Relaxed structures: WGeSi

Films of WGeSi with (100) faces were cut to different thicknesses. Each has the bulk's composition, and bare surfaces. The in-plane lattice was held at the bulk's, and all atoms relaxed.

The (100) surface of WGeSi (I4mm), 4.9 Å film, relaxed in PBE (GPAW):
9
Lattice="3.2868 0 0 0 8.084 0 0 0 16.2868" pbc="T T F"
Ge 1.643 6.746 6.328
Si 1.643 1.287 6.491
W 1.643 4.073 6.934
W 0 0.002 8.143
Ge 0 2.489 8.143
Si 0 5.634 8.143
W 1.643 4.073 9.353
Si 1.643 1.287 9.796
Ge 1.643 6.746 9.959

The (100) surface of WGeSi (I4mm), 6.6 Å film, relaxed in PBE (GPAW):
12
Lattice="3.2868 0 0 0 8.084 0 0 0 17.9302" pbc="T T F"
Ge 1.643 6.638 6.36
Si 1.643 1.44 6.567
W 1.643 4.04 6.716
W 0 0.014 8.136
Si 0 5.413 8.082
Ge 0 2.665 8.193
Ge 1.643 6.707 9.737
Si 1.643 1.371 9.848
W 1.643 4.056 9.794
W 0 8.082 11.214
Si 0 5.482 11.363
Ge 0 2.596 11.57

The (100) surface of WGeSi (I4mm), 8.2 Å film, relaxed in PBE (GPAW):
15
Lattice="3.2868 0 0 0 8.084 0 0 0 19.5736" pbc="T T F"
Ge 1.643 6.671 6.397
Si 1.643 1.411 6.554
W 1.643 4.051 6.759
Si 0 5.422 8.091
W 0 0.013 8.162
Ge 0 2.666 8.155
Si 1.643 1.292 9.787
W 1.643 4.061 9.787
Ge 1.643 6.725 9.787
W 0 0.013 11.411
Ge 0 2.666 11.418
Si 0 5.422 11.483
W 1.643 4.051 12.815
Si 1.643 1.411 13.02
Ge 1.643 6.671 13.176

The (100) surface of WGeSi (I4mm), 9.9 Å film, relaxed in PBE (GPAW):
18
Lattice="3.2868 0 0 0 8.084 0 0 0 21.217" pbc="T T F"
Ge 1.643 6.658 6.382
Si 1.643 1.426 6.55
W 1.643 4.043 6.717
Si 0 5.409 8.077
W 0 0.018 8.153
Ge 0 2.677 8.162
Si 1.643 1.312 9.775
W 1.643 4.067 9.82
Ge 1.643 6.726 9.753
W 0 0.025 11.397
Si 0 5.354 11.442
Ge 0 2.684 11.464
Si 1.643 1.367 13.14
W 1.643 4.06 13.064
Ge 1.643 6.719 13.055
W 0 0.001 14.5
Si 0 5.468 14.667
Ge 0 2.616 14.835
